Relaxed structures: Sn4Si4C5Ge3

Biaxial strain was applied to Sn4Si4C5Ge3 in the (0001) plane. Positive strain is tensile. Indices refer to the conventional cell of the ordered crystal (P3m1). The atoms and the rest of the lattice relaxed, so that the only stress is the imposed one.

Sn4Si4C5Ge3 (P3m1), -2.4% biaxial strain in the (0001) plane, relaxed in rev-vdW-DF2 (VASP):
{"group": "P3m1", "cell": {"a": 3.364, "c": 27.168}, "sites": [["C", "1b", "1/3", "2/3", 0.9337], ["C", "1c", "2/3", "1/3", 0.0449], ["C", "1c", "2/3", "1/3", 0.3823], ["C", "1c", "2/3", "1/3", 0.6032], ["C", "1c", "2/3", "1/3", 0.8432], ["Ge", "1b", "1/3", "2/3", 0.1792], ["Ge", "1b", "1/3", "2/3", 0.4886], ["Ge", "1b", "1/3", "2/3", 0.7309], ["Si", "1b", "1/3", "2/3", 0.397], ["Si", "1b", "1/3", "2/3", 0.8663], ["Si", "1c", "2/3", "1/3", 0.5345], ["Si", "1c", "2/3", "1/3", 0.7739], ["Sn", "1b", "1/3", "2/3", 0.0786], ["Sn", "1b", "1/3", "2/3", 0.6346], ["Sn", "1c", "2/3", "1/3", 0.2926], ["Sn", "1c", "2/3", "1/3", 0.9666]]}

Sn4Si4C5Ge3 (P3m1), -1.2% biaxial strain in the (0001) plane, relaxed in rev-vdW-DF2 (VASP):
{"group": "P3m1", "cell": {"a": 3.406, "c": 27.021}, "sites": [["C", "1b", "1/3", "2/3", 0.9342], ["C", "1c", "2/3", "1/3", 0.0455], ["C", "1c", "2/3", "1/3", 0.3821], ["C", "1c", "2/3", "1/3", 0.6033], ["C", "1c", "2/3", "1/3", 0.8431], ["Ge", "1b", "1/3", "2/3", 0.1798], ["Ge", "1b", "1/3", "2/3", 0.4888], ["Ge", "1b", "1/3", "2/3", 0.7312], ["Si", "1b", "1/3", "2/3", 0.3971], ["Si", "1b", "1/3", "2/3", 0.8661], ["Si", "1c", "2/3", "1/3", 0.5343], ["Si", "1c", "2/3", "1/3", 0.7732], ["Sn", "1b", "1/3", "2/3", 0.0784], ["Sn", "1b", "1/3", "2/3", 0.6344], ["Sn", "1c", "2/3", "1/3", 0.292], ["Sn", "1c", "2/3", "1/3", 0.9664]]}

Sn4Si4C5Ge3 (P3m1), +1.2% biaxial strain in the (0001) plane, relaxed in rev-vdW-DF2 (VASP):
{"group": "P3m1", "cell": {"a": 3.488, "c": 26.853}, "sites": [["C", "1b", "1/3", "2/3", 0.9343], ["C", "1c", "2/3", "1/3", 0.0454], ["C", "1c", "2/3", "1/3", 0.3829], ["C", "1c", "2/3", "1/3", 0.6037], ["C", "1c", "2/3", "1/3", 0.8425], ["Ge", "1b", "1/3", "2/3", 0.1794], ["Ge", "1b", "1/3", "2/3", 0.4904], ["Ge", "1b", "1/3", "2/3", 0.7314], ["Si", "1b", "1/3", "2/3", 0.3988], ["Si", "1b", "1/3", "2/3", 0.8656], ["Si", "1c", "2/3", "1/3", 0.5339], ["Si", "1c", "2/3", "1/3", 0.772], ["Sn", "1b", "1/3", "2/3", 0.0771], ["Sn", "1b", "1/3", "2/3", 0.6338], ["Sn", "1c", "2/3", "1/3", 0.2934], ["Sn", "1c", "2/3", "1/3", 0.9654]]}

Sn4Si4C5Ge3 (P3m1), +2.4% biaxial strain in the (0001) plane, relaxed in rev-vdW-DF2 (VASP):
{"group": "P3m1", "cell": {"a": 3.53, "c": 26.798}, "sites": [["C", "1b", "1/3", "2/3", 0.9342], ["C", "1c", "2/3", "1/3", 0.0452], ["C", "1c", "2/3", "1/3", 0.3836], ["C", "1c", "2/3", "1/3", 0.6039], ["C", "1c", "2/3", "1/3", 0.8422], ["Ge", "1b", "1/3", "2/3", 0.1789], ["Ge", "1b", "1/3", "2/3", 0.4913], ["Ge", "1b", "1/3", "2/3", 0.7315], ["Si", "1b", "1/3", "2/3", 0.4001], ["Si", "1b", "1/3", "2/3", 0.8652], ["Si", "1c", "2/3", "1/3", 0.5337], ["Si", "1c", "2/3", "1/3", 0.7714], ["Sn", "1b", "1/3", "2/3", 0.0763], ["Sn", "1b", "1/3", "2/3", 0.6334], ["Sn", "1c", "2/3", "1/3", 0.2947], ["Sn", "1c", "2/3", "1/3", 0.9647]]}

Sn4Si4C5Ge3 (P3m1), +2.4% biaxial strain in the (0001) plane, other dimensions held, relaxed in rev-vdW-DF2 (VASP):
{"group": "P3m1", "cell": {"a": 3.53, "c": 26.906}, "sites": [["C", "1b", "1/3", "2/3", 0.9337], ["C", "1c", "2/3", "1/3", 0.0444], ["C", "1c", "2/3", "1/3", 0.3843], ["C", "1c", "2/3", "1/3", 0.6041], ["C", "1c", "2/3", "1/3", 0.8419], ["Ge", "1b", "1/3", "2/3", 0.1778], ["Ge", "1b", "1/3", "2/3", 0.492], ["Ge", "1b", "1/3", "2/3", 0.7315], ["Si", "1b", "1/3", "2/3", 0.4008], ["Si", "1b", "1/3", "2/3", 0.8649], ["Si", "1c", "2/3", "1/3", 0.5342], ["Si", "1c", "2/3", "1/3", 0.7713], ["Sn", "1b", "1/3", "2/3", 0.0755], ["Sn", "1b", "1/3", "2/3", 0.6337], ["Sn", "1c", "2/3", "1/3", 0.2957], ["Sn", "1c", "2/3", "1/3", 0.9642]]}
